Crystal record: NbW4VC6 (P-6m2)

This crystal was built from NbW4MoC6 (P-6m2; itself made from WC by substitution) by replacing Mo by V.

r2SCAN: meta-GGA DFT (our DFT code), gave the structure
PBEsol: plane-wave DFT (our DFT code), relaxed for itself

Computing times, on virtual CPUs of a shared AMD EPYC server
Method | k-points | One run
r2SCAN (our DFT code) | 13×13×2 | 61 s on 1 CPU
PBEsol (our DFT code) | 13×13×2 | 36 s on 1 CPU
revTPSS (VASP) | 13×13×2 | not given
rMS-RPBEl (VASP) | 13×13×2 | not given
HSE06 (our DFT code) | 12×12×2 | 42 s on 6 CPUs
One run is the wall time to compute the 12-atom cell from scratch, at fixed geometry with those k-points, plus any analysis of its bands, orbitals and charges, which differs between methods.

The formation energy's elemental references include diamond-cubic C. The resistivity is only the part that phonons cause in a perfect, ordered crystal, by the Boltzmann equation with harmonic phonons and no thermal expansion. In tests, half of 74 compounds measured 1.1 to 2 times r2SCAN's value, or 1.2 to 2.1 times PBEsol's, in part from their defects. A quarter measured more, carbides often several times as much, and a few about a third less than was computed. Spin-orbit coupling is left out, and can matter with W: in tests with Ta, W, Re, Ir and Pt, leaving it out put the resistivity 4 to 36% low. The mean over directions is the inverse of the mean conductivity, and is near a polycrystal's value.

Hexagonal, P-6m2 (No. 187), with a = 2.925 Å, c = 16.866 Å
C 2i (2/3, 1/3, 0.0795), 2i (2/3, 1/3, 0.2454), 2i (2/3, 1/3, 0.4105)
Nb 1b (0, 0, 1/2)
V 1a (0, 0, 0)
W 2g (0, 0, 0.1614), 2g (0, 0, 0.3298)

At 0 K, r2SCAN finds no imaginary vibration in a supercell of 600 atoms.

Formation energy (eV/atom): r2SCAN gives −0.224, PBEsol gives −0.223
Volume per atom (Å³): r2SCAN gives 10.41, PBEsol gives 10.26
Resistivity from phonons at 300 K (mean over directions), in μΩ cm: r2SCAN gives 39.4, PBEsol gives 30.4
Bulk modulus (GPa): PBEsol gives 364

It has no band gap in r2SCAN. It has none in HSE06 either.